Relaxed structures: KSbO2

In KSbO2, a fraction x of the K atoms was replaced by Na. Every composition used one cell of 8 atoms with 2 of these sites, and the atoms and the lattice relaxed.

KNaSb2O4 (C2), relaxed in PBEsol:
{"group": "C2", "cell": {"a": 7.543, "b": 8.508, "c": 5.557, "beta": 127.1}, "sites": [["K", "2a", 0, 0.8521, 0], ["Na", "2b", 0, 0.0877, 0.5], ["O", "4c", 0.1989, 0.4658, 0.4773], ["O", "4c", 0.1998, 0.5563, 0.9861], ["Sb", "2a", 0, 0.4094, 0], ["Sb", "2b", 0, 0.6068, 0.5]]}

NaSbO2 (C2/c), relaxed in r2SCAN:
{"group": "C2/c", "cell": {"a": 7.512, "b": 7.595, "c": 5.547, "beta": 128.63}, "sites": [["Na", "4e", 0, 0.1193, 0.75], ["O", "8f", 0.2001, 0.4442, 0.7457], ["Sb", "4e", 0, 0.3895, 0.25]]}
